Relaxed structures: PtPdSi2

One point defect at a time was put into strained PtPdSi2: Pd-on-Si antisite (site 2 of 2); Pd interstitial. The perfect cell has 32 atoms. Its lattice was held, and the atoms relaxed.

A neutral Pd-on-Si antisite (site 2 of 2) in PtPdSi2 (P21/m), under -3% of biaxial strain in the (010) plane (on the ordered crystal's own axes), 32-atom cell, relaxed in PBEsol:
32
Lattice="-5.7876 -5.3761 0 -5.8101 5.3764 0 -0.0113 5.3763 -7.3659" pbc="T T T"
Pd -7.59 2.736 -6.445
Si -5.158 3.51 -6.445
Pt -6.716 5.342 -6.445
Pt -1.136 5.428 -6.445
Pd -9.275 6.205 -6.445
Si -3.415 6.327 -6.445
Pd -7.492 8.141 -6.445
Si -5.232 9.107 -6.445
Si -8.317 4.615 -4.781
Si -6.298 1.754 -4.613
Pd -9.773 2.668 -4.616
Si -2.347 4.434 -4.573
Pt -4.64 5.363 -4.596
Si -6.334 7.097 -4.629
Pd -3.979 2.677 -4.498
Pt -4.866 -0.109 -4.421
Pt -6.995 5.38 -2.897
Si -3.438 0.932 -2.785
Pd -7.594 2.698 -2.782
Si -5.329 3.611 -2.792
Si -5.318 -1.765 -2.733
Si -9.236 0.932 -2.74
Pd -1.795 2.697 -2.742
Pt -6.984 0.004 -2.627
Pt -4.877 5.268 -1.103
Pd -3.967 -2.7 -1.027
Si -2.336 -0.942 -0.952
Si -6.287 -3.622 -0.911
Pt -4.628 -0.013 -0.928
Si -6.323 1.72 -0.895
Pd -3.974 2.668 -0.908
Si -8.306 -0.761 -0.743

A neutral Pd interstitial in PtPdSi2 (P21/m), under -3% of biaxial strain in the (010) plane (on the ordered crystal's own axes), 32-atom cell, relaxed in PBEsol:
33
Lattice="-5.7876 -5.3761 0 -5.8101 5.3764 0 -0.0113 5.3763 -7.3659" pbc="T T T"
Pd -7.716 2.637 -6.501
Si -5.355 3.582 -6.501
Pt -7.085 5.251 -6.501
Pt -1.093 5.388 -6.501
Si -3.325 6.097 -6.501
Si -9.284 6.345 -6.501
Pd -5.321 7.144 -6.501
Pd -7.762 8.11 -6.501
Si -5.032 9.345 -6.501
Si -6.377 1.782 -4.657
Pd -4.037 2.648 -4.66
Si -2.393 4.397 -4.673
Pt -4.738 0.026 -4.62
Si -8.237 4.463 -4.61
Pt -4.725 5.277 -4.612
Pd -9.759 2.705 -4.474
Si -6.423 7.093 -4.494
Si -5.327 -1.736 -2.805
Pt -6.947 0.039 -2.838
Si -9.249 0.935 -2.845
Si -3.45 0.935 -2.791
Pd -7.662 2.746 -2.818
Pd -1.863 2.746 -2.818
Si -5.338 3.64 -2.831
Pt -6.959 5.415 -2.798
Pd -3.96 2.705 -1.162
Si -6.411 1.717 -1.142
Si -6.366 -3.594 -0.979
Pd -4.026 -2.728 -0.976
Si -2.382 -0.979 -0.963
Si -8.226 -0.913 -1.026
Pt -4.714 -0.099 -1.024
Pt -10.537 0.026 -1.016
